Computed properties of ZrNbSi (P3m1)

This crystal was built from TaNbSi (P3m1; itself made from Ta2C by substitution) by replacing Ta by Zr.

Method
We optimised the atoms and lattice with plane-wave PBEsol in our DFT code, keeping the symmetry. For comparison we relaxed it with the machine-learned potential MACE-MPA-0.

Computing times, on virtual CPUs of a shared Intel Xeon (Granite Rapids) server
Method | k-points | One run
PBEsol (our DFT code) | 13×13×7 | 25 s on 1 CPU
r2SCAN (our DFT code) | 13×13×7 | 51 s on 1 CPU
MACE-MPA-0 | n/a | under 1 s on 1 CPU
One run is the wall time to compute the 3-atom cell from scratch, at fixed geometry with those k-points, plus any analysis of its bands, orbitals and charges, which differs between methods.

The plasma energy is the unscreened one, from the bands' slopes on the Fermi surface, which was sampled on a fine grid of its own, and not on the k-mesh. It is not the plasmon's energy, which is shifted by transitions between bands. Among metals that have been measured, Drude fits to optical data mostly come within 10% of such values for simple and noble metals. They are up to about 40% lower for transition metals and their compounds, and lower still for strongly correlated ones. The mean over directions is a root mean square.

Properties
Property | Method and value
Formation energy (eV/atom) | PBEsol gives −0.204, MACE-MPA-0 gives −0.145
Volume per atom (Å³) | PBEsol gives 18.84, MACE-MPA-0 gives 19.45
Drude plasma energy (mean over directions), in eV | PBEsol gives 4.44

It has no band gap in PBEsol, and the states at the Fermi level are mainly Nb d and Zr d.

Stability
At 0 K, PBEsol in the program Quantum ESPRESSO finds no imaginary vibration at the zone centre.

Structure
data_ZrNbSi
_symmetry_space_group_name_H-M 'P3m1'
_symmetry_Int_Tables_number 156
_cell_length_a 3.426
_cell_length_b 3.426
_cell_length_c 5.561
_cell_angle_alpha 90
_cell_angle_beta 90
_cell_angle_gamma 120
loop_
_atom_site_label
_atom_site_fract_x
_atom_site_fract_y
_atom_site_fract_z
Si1 0 0 0.9851
Nb1 0.6667 0.3333 0.7082
Zr1 0.3333 0.6667 0.3066